Crystal record: Pd3Mg7 (Im-3m)

This crystal was modelled from Pd3In7 (Im-3m) by replacing In by Mg.

r2SCAN: meta-GGA DFT (VASP), gave the structure
PET-OMat-S: machine-learned potential, relaxed for itself
mBEEF: meta-GGA DFT (VASP), relaxed for itself

Computing times, on virtual CPUs of a shared AMD EPYC server
Method | k-points | One run
r2SCAN (VASP) | 5×5×5 | 3.3 min on 1 CPU
MS2 (VASP) | 5×5×5 | 7.3 min on 1 CPU
mBEEF (VASP) | 5×5×5 | 4.4 min on 1 CPU
PET-OMat-S | n/a | under 1 s on 1 CPU
One run is the wall time to compute the 20-atom cell from scratch, at fixed geometry with those k-points, plus any analysis of its bands, orbitals and charges, which differs between methods.

mBEEF is a meta-GGA that was fitted to molecules, solids and adsorption together. The density of states is a broadened average over interpolated bands, and can be 20% or more from the value at the Fermi level itself.

The crystal is cubic (Im-3m). Its primitive cell in fractional coordinates:
a, b, c = 8.013, 8.013, 8.013 Å; α, β, γ = 109.47°, 109.47°, 109.47°
Pd 0 0.6543 0.6543
Pd 0.6543 0.6543 0
Pd 0 0.3457 0.3457
Pd 0.6543 0 0.6543
Pd 0.3457 0 0.3457
Pd 0.3457 0.3457 0
Mg 0.5 0.25 0.75
Mg 0.3166 0 0
Mg 0.6834 0 0
Mg 0.25 0.5 0.75
Mg 0.75 0.25 0.5
Mg 0 0.6834 0
Mg 0 0 0.3166
Mg 0.3166 0.3166 0.3166
Mg 0.25 0.75 0.5
Mg 0 0.3166 0
Mg 0 0 0.6834
Mg 0.75 0.5 0.25
Mg 0.6834 0.6834 0.6834
Mg 0.5 0.75 0.25

At 0 K, PET-OMat-S finds it unstable, with imaginary vibration at the zone centre (down to 57i cm⁻¹).

Property | r2SCAN | PET-OMat-S | mBEEF
Formation energy (eV/atom) | −0.408 | −0.418 | −0.505
Volume per atom (Å³) | 19.80 | 20.32 | 19.65
Bulk modulus (GPa) | n/a | 58 | n/a
Density of states within 0.4 eV of E_F (states/eV per atom) | 0.35 | n/a | 0.35

It has no band gap in r2SCAN, and the states at the Fermi level are mainly Pd d and Pd p.